Tetragonal ZrHf2N from first principles

This crystal was derived from ZrNb2N (P4/nmm) by replacing Nb by Hf.

Method
PBEsol: plane-wave DFT, gave the structure
HSE06: hybrid DFT, relaxed for itself
PET-OMat-S: machine-learned potential, relaxed for itself
r2SCAN: meta-GGA DFT, relaxed for itself

Computing times, on virtual CPUs of a shared AMD EPYC server
Method | k-points | One run
PBEsol | 11×11×3 | 38 s on 1 CPU
r2SCAN | 11×11×3 | 42 s on 1 CPU
HSE06 | 9×9×3 | 71 s on 6 CPUs
HSE12s | 9×9×3 | 2.5 min on 6 CPUs
PET-OMat-S | n/a | under 1 s on 1 CPU
One run is the wall time to compute the 8-atom cell from scratch, at fixed geometry with those k-points, plus any analysis of its bands, orbitals and charges, which differs between methods.

HSE06 tends to make a metal's bands too wide and its moments too large, so a GGA is often nearer to measurement. The density of states is a broadened average over interpolated bands, and can be 20% or more from the value at the Fermi level itself.

Properties
Property | PBEsol | HSE06 | PET-OMat-S | r2SCAN
Formation energy (eV/atom) | −0.966 | −0.919 | −0.907 | −0.965
Volume per atom (Å³) | 16.89 | 17.47 | 17.43 | 17.41
Bulk modulus (GPa) | 148 | 152 | 127 | 145
Density of states at E_F (states/eV per atom) | 0.70 | 0.40 | n/a | 0.59
Shear modulus (GPa) | 83 | 97 | 69 | 87
Debye temperature from elasticity (K) | 348 | 378 | 319 | 359
Highest phonon at Γ (cm⁻¹) | 518 | 512 | 480 | 497

It has no band gap in PBEsol, and the states at the Fermi level are mainly Hf d. It has none in HSE06 or HSE12s either.

Stability
At 0 K, PBEsol finds no imaginary vibration at the zone centre.

Structure
The crystal is tetragonal (P4/nmm). Its primitive cell in extended XYZ format, in Å:
8
Lattice="3.2222 0 0 0 3.2222 0 0 0 13.0177" pbc="T T T"
N 1.611 0 11.837
N 0 1.611 1.18
Zr 1.611 0 1.063
Zr 0 1.611 11.954
Hf 1.611 0 5.43
Hf 0 1.611 7.588
Hf 1.611 0 9.641
Hf 0 1.611 3.376